Relaxed structures: PdGeSe3

In PdGeSe3, one Se atom in 18 (site 1 of 3) was replaced by Cl, Sb or I. All runs used one cell of 30 atoms, in which the atoms and the lattice relaxed.

Cl substituting for Se (site 1 of 3) in PdGeSe3 (C2/m), 1 in 18, relaxed in r2SCAN+rVV10:
30
Lattice="7.3513 -5.4748 -0.1226 7.3513 5.4748 -0.1226 -2.4205 0 9.1356" pbc="T T T"
Se 12.697 -0.004 0.03
Se 5.408 -1.825 0.149
Se 5.346 1.829 0.152
Ge 5.604 -3.653 1.655
Ge 5.604 0.003 1.655
Ge 5.608 3.65 1.656
Se 7.814 -3.65 2.526
Se 7.814 0 2.526
Se 7.809 3.65 2.555
Se 11.143 -1.825 3.07
Se 11.13 1.83 3.058
Se 3.779 -0.005 3.18
Pd 7.906 -1.825 4.17
Pd 7.91 1.817 4.188
Pd 0.559 0.007 4.31
Pd 11.722 0.005 4.619
Pd 4.387 -1.825 4.728
Pd 4.371 1.82 4.741
Se 8.539 -0.019 5.728
Se 1.155 -1.825 5.865
Se 1.188 1.844 5.851
Se 4.456 -3.634 6.384
Se 4.456 -0.016 6.384
Se 4.457 3.65 6.387
Ge 6.673 -3.793 7.157
Ge 6.673 0.144 7.157
Ge 6.671 3.65 7.255
Cl 6.885 -1.825 8.537
Se 6.909 1.834 8.781
Se -0.442 -0.009 8.904

Cl substituting for Se (site 1 of 3) in PdGeSe3 (C2/m), 1 in 18, relaxed in rVV10:
30
Lattice="7.4777 -5.6128 -0.1309 7.4777 5.6128 -0.1309 -2.4735 0 9.0809" pbc="T T T"
Se 12.909 -0.002 -0.1
Se 5.506 -1.871 0.032
Se 5.431 1.873 0.031
Ge 5.702 -3.746 1.572
Ge 5.702 0.004 1.572
Ge 5.706 3.742 1.566
Se 7.988 -3.746 2.433
Se 7.988 0.005 2.433
Se 7.988 3.742 2.465
Se 11.328 -1.871 3.034
Se 11.305 1.87 3.02
Se 3.828 0.001 3.151
Pd 8.097 -1.871 4.085
Pd 8.076 1.865 4.114
Pd 0.599 0.006 4.245
Pd 11.871 0.004 4.614
Pd 4.401 -1.871 4.723
Pd 4.394 1.867 4.745
Se 8.717 -0.019 5.663
Se 1.164 -1.871 5.827
Se 1.24 1.89 5.794
Se 4.464 -3.723 6.392
Se 4.464 -0.018 6.392
Se 4.479 3.742 6.406
Ge 6.782 -3.867 7.176
Ge 6.782 0.125 7.176
Ge 6.768 3.742 7.283
Cl 7.012 -1.871 8.631
Se 7.008 1.887 8.841
Se -0.469 -0.016 8.972

Sb substituting for Se (site 1 of 3) in PdGeSe3 (C2/m), 1 in 18, spin-polarized, relaxed in r2SCAN+rVV10:
30
Lattice="7.3173 -5.5043 -0.0753 7.3173 5.5043 -0.0753 -2.353 0 9.178" pbc="T T T"
Sb 9.363 -1.835 -0.005
Se 12.637 -0.008 0.13
Se 5.45 -1.835 0.176
Se 5.32 1.843 0.205
Ge 5.602 -3.67 1.696
Ge 5.602 0.001 1.696
Ge 5.64 3.67 1.707
Se 7.806 -3.678 2.585
Se 7.806 0.008 2.585
Se 7.843 3.67 2.562
Se 11.148 -1.835 3.174
Se 3.806 -0.017 3.248
Se 11.123 1.851 3.173
Pd 7.86 -1.835 4.216
Pd 7.892 1.841 4.21
Pd 0.575 -0.007 4.285
Pd 11.708 0.005 4.71
Pd 4.399 -1.835 4.807
Pd 4.39 1.83 4.785
Se 1.173 -1.835 5.821
Se 8.437 0.004 5.759
Se 1.12 1.831 5.835
Se 4.454 -3.683 6.432
Se 4.454 0.013 6.432
Se 4.453 3.67 6.411
Ge 6.668 3.67 7.268
Ge 6.654 -3.678 7.356
Ge 6.654 0.009 7.356
Se -0.387 -0.054 8.847
Se 6.93 1.889 8.772

Sb substituting for Se (site 1 of 3) in PdGeSe3 (C2/m), 1 in 18, spin-polarized, relaxed in rVV10:
30
Lattice="7.39 -5.6386 -0.0392 7.39 5.6386 -0.0392 -2.3314 0 9.1504" pbc="T T T"
Se 5.519 -1.88 0.085
Se 12.736 -0.016 0.09
Se 5.346 1.895 0.129
Sb 9.51 -1.88 0.155
Ge 5.655 -3.758 1.648
Ge 5.655 -0.001 1.648
Ge 5.718 3.759 1.669
Se 7.979 3.759 2.542
Se 7.923 -3.761 2.565
Se 7.923 0.002 2.565
Se 11.261 -1.88 3.23
Se 11.219 1.899 3.225
Se 3.829 -0.019 3.264
Pd 7.974 -1.88 4.225
Pd 8.024 1.886 4.213
Pd 0.634 -0.007 4.252
Pd 4.441 -1.88 4.847
Pd 11.825 0.008 4.786
Pd 4.435 1.871 4.825
Se 1.246 -1.88 5.817
Se 8.571 0.004 5.792
Se 1.181 1.876 5.831
Se 4.496 -3.771 6.497
Se 4.496 0.012 6.497
Se 4.499 3.759 6.471
Ge 6.774 3.759 7.349
Ge 6.756 -3.76 7.449
Ge 6.756 0.001 7.449
Se -0.354 -0.057 8.929
Se 7.036 1.936 8.889

I substituting for Se (site 1 of 3) in PdGeSe3 (C2/m), 1 in 18, relaxed in r2SCAN+rVV10:
30
Lattice="7.383 -5.4965 -0.1204 7.383 5.4965 -0.1204 -2.4273 0 9.2327" pbc="T T T"
Se 12.814 0 0.064
Se 5.384 -1.832 0.191
Se 5.431 1.832 0.184
Ge 5.622 -3.665 1.693
Ge 5.622 0.001 1.693
Ge 5.67 3.664 1.69
Se 7.823 -3.673 2.606
Se 7.823 0.008 2.606
Se 7.863 3.664 2.604
Se 11.217 -1.832 3.091
Se 11.165 1.825 3.083
Se 3.782 0.007 3.203
Pd 7.951 -1.832 4.23
Pd 7.951 1.836 4.243
Pd 0.568 -0.003 4.364
Pd 11.762 0.002 4.642
Pd 4.381 -1.832 4.741
Pd 4.379 1.83 4.762
Se 8.579 -0.006 5.777
Se 1.176 -1.832 5.908
Se 1.196 1.838 5.897
Se 4.461 -3.656 6.394
Se 4.461 -0.008 6.394
Se 4.491 3.664 6.404
Ge 6.687 -3.812 7.198
Ge 6.687 0.148 7.198
Ge 6.705 3.664 7.276
Se 6.941 1.866 8.8
Se -0.442 -0.034 8.92
I 6.929 -1.832 9.023

I substituting for Se (site 1 of 3) in PdGeSe3 (C2/m), 1 in 18, relaxed in rVV10:
30
Lattice="7.521 -5.6275 -0.1014 7.521 5.6275 -0.1014 -2.4499 0 9.1734" pbc="T T T"
I 9.566 -1.876 -0.054
Se 13.058 0.005 -0.025
Se 5.51 -1.876 0.087
Se 5.537 1.871 0.077
Ge 5.723 -3.753 1.631
Ge 5.723 0.001 1.631
Ge 5.791 3.752 1.616
Se 7.996 -3.77 2.561
Se 7.996 0.019 2.561
Se 8.051 3.752 2.554
Se 11.433 -1.876 3.102
Se 11.349 1.863 3.088
Se 3.828 0.013 3.19
Pd 8.167 -1.876 4.186
Pd 8.148 1.881 4.213
Pd 0.627 -0.005 4.315
Pd 11.946 0.002 4.681
Pd 4.406 -1.876 4.753
Pd 4.425 1.874 4.782
Se 8.801 -0.003 5.751
Se 1.226 -1.876 5.889
Se 1.28 1.879 5.852
Se 4.509 -3.741 6.422
Se 4.509 -0.01 6.422
Se 4.562 3.752 6.442
Ge 6.835 -3.884 7.236
Ge 6.835 0.132 7.236
Ge 6.848 3.752 7.328
Se 7.084 1.913 8.879
Se -0.437 -0.037 8.98
